Monoclinic Cd4ZnSTe4 from first principles

The starting structure is that of CdTe (F-43m), with 1/5 of the Te replaced by S and 1/5 of the Cd replaced by Zn in one ordered arrangement.

Method
r2SCAN: meta-GGA DFT (VASP), gave the structure
HSE06: hybrid DFT (VASP), at the r2SCAN geometry
PBEsol: plane-wave DFT (VASP), relaxed for itself

Computing times, on virtual CPUs of a shared Intel Xeon server
Method | k-points | One run
r2SCAN (VASP) | 6×6×6 | not given
r2SCAN (GPAW) | 6×6×6 | 21 min on 8 CPUs
PBEsol (VASP) | 6×6×6 | not given
GLLB-SC (GPAW) | 6×6×6 | 6.4 min on 6 CPUs
HSE06 (VASP) | 3×3×3 | not given
r2SCANh (VASP) | 3×3×3 | not given
One run is the wall time to compute the 10-atom cell from scratch, at fixed geometry with those k-points, plus any analysis of its bands, orbitals and charges, which differs between methods.

Spin-orbit coupling is left out of the properties listed below, though the crystal holds Te. The formation energy's elemental references include the S8 molecule.

Properties
Method | Band gap (eV) | Formation energy (eV/atom) | Volume per atom (Å³) | Harmonic-mean electron mass (m_e)
r2SCAN | 1.08 | −0.597 | 31.59 | 0.101
HSE06 | 1.49 | n/a | n/a | n/a
PBEsol | 0.58 | −0.419 | 30.73 | 0.064

In r2SCAN the gap is direct; the valence edge is mainly Te p; the conduction edge is mainly Cd s and Te s. Local-orbital vdW-DF in the program SIESTA disagrees on the volume per atom, giving 34.69 Å³.

Stability
At 0 K, the machine-learned potential PET-OMAD-S finds no imaginary vibration in a supercell of 80 atoms.

Structure
The crystal is monoclinic (Cm). Its primitive cell in extended XYZ format, in Å:
10
Lattice="0 -4.4774 0 -7.4053 2.2387 -0.0117 -2.0347 2.2387 -9.5324" pbc="T T T"
S -0.611 -2.239 -1.561
Zn -6.824 0 -3.586
Cd -7.44 2.239 -0.342
Cd -6.159 2.239 -7.489
Cd -2.699 0 -5.749
Cd -3.159 -2.239 -1.925
Te -6.763 0 -9.09
Te -3.343 2.239 -7.323
Te -7.39 2.239 -4.949
Te -4.155 0 -3.327